Relaxed structures: VCoSi

In VCoSi, every Co atom was replaced by Fe, Ni or Pt. Each began in the structure of VCoSi, and the atoms and the lattice relaxed within its symmetry.

VPtSi (F-43m), spin-polarized, relaxed in PBEsol (GPAW):
{"group": "F-43m", "cell": {"a": 5.77}, "sites": [["Pt", "4a", 0, 0, 0], ["Si", "4c", 0.25, 0.25, 0.25], ["V", "4d", 0.25, 0.25, 0.75]]}

VPtSi (F-43m), held on the lattice of VCoSi, spin-polarized, relaxed in PBEsol (GPAW):
{"group": "F-43m", "cell": {"a": 5.375}, "sites": [["Pt", "4a", 0, 0, 0], ["Si", "4c", 0.25, 0.25, 0.25], ["V", "4d", 0.25, 0.25, 0.75]]}
